Crystal record: GePb9 (R3m)

This crystal was built from GeSi9 (R3m; itself made from Si by substitution) by replacing Si by Pb.

Method
VASP relaxed the cell in LDA, with PBE PAW potentials (Ge_d, Pb_d), a 500 eV cutoff, Gaussian smearing of 0.1 eV. A copy was also relaxed with the machine-learned potential MACE-MPA-0.

Computing times, on virtual CPUs of a shared server
Method | k-points | One run
LDA (VASP) | 8×8×8 | 3.4 min on 12 CPUs
MACE-MPA-0 | n/a | under 1 s on 1 CPU
One run is the wall time to compute the 10-atom cell from scratch, at fixed geometry with those k-points, plus any analysis of its bands, orbitals and charges, which differs between methods.

A machine-learned potential finds that this structure, once disturbed, distorts and gains at least 211 meV per atom. The density of states is a broadened average over interpolated bands, and can be 20% or more from the value at the Fermi level itself.

Structure
The crystal is trigonal (R3m). Its primitive cell in POSCAR format:
GePb9
1.0
2.3752 -4.1139 0
-4.7503 0 0
2.3752 -1.3713 -19.4193
Pb Ge
9 1
Direct
0.0513 0.9487 0.8462
0.6999 0.3001 0.9002
0.4532 0.5468 0.6404
0.1019 0.8981 0.6943
0.5043 0.4957 0.4871
0.2474 0.7526 0.2578
0.8957 0.1043 0.313
0.6493 0.3507 0.0521
0.2979 0.7021 0.1062
0.8491 0.1509 0.4527

Properties
Method | Formation energy (eV/atom) | Volume per atom (Å³) | Bulk modulus (GPa) | Density of states at E_F (states/eV per atom)
LDA | 0.306 | 37.95 | n/a | 0.26
MACE-MPA-0 | 0.298 | 40.34 | 29 | n/a

It has no band gap in LDA, and the states at the Fermi level are mainly Pb p.

Stability
At 0 K, MACE-MPA-0 finds no imaginary vibration in a supercell of 40 atoms. In LDA it is unstable against its elements.